Relaxed structures: Ti3IrCo2

One point defect at a time was put into Ti3IrCo2: Ti vacancy (8-fold site); Ti vacancy (13-fold site); C interstitial. The perfect cell has 24 atoms. Its lattice was held, and the atoms relaxed.

A neutral C interstitial in Ti3IrCo2 (P4/mmm), 24-atom cell, spin-polarized, relaxed in PBEsol:
{"group": "Imm2", "cell": {"a": 5.882, "b": 5.882, "c": 18.513}, "sites": [["C", "2b", 0, 0.5, 0.4085], ["Co", "4c", 0.1994, 0, 0.9189], ["Co", "4c", 0.2404, 0.5, 0.9035], ["Co", "4c", 0.2431, 0, 0.5739], ["Co", "4c", 0.25, 0.5, 0.572], ["Ir", "4c", 0.2493, 0, 0.24], ["Ir", "4c", 0.2497, 0, 0.7347], ["Ti", "4d", 0, 0.2431, 0.8287], ["Ti", "4d", 0, 0.2467, 0.4878], ["Ti", "4d", 0, 0.2475, 0.1501], ["Ti", "4d", 0, 0.2536, 0.6487], ["Ti", "4d", 0, 0.2584, 0.9924], ["Ti", "4d", 0, 0.2597, 0.3294]]}
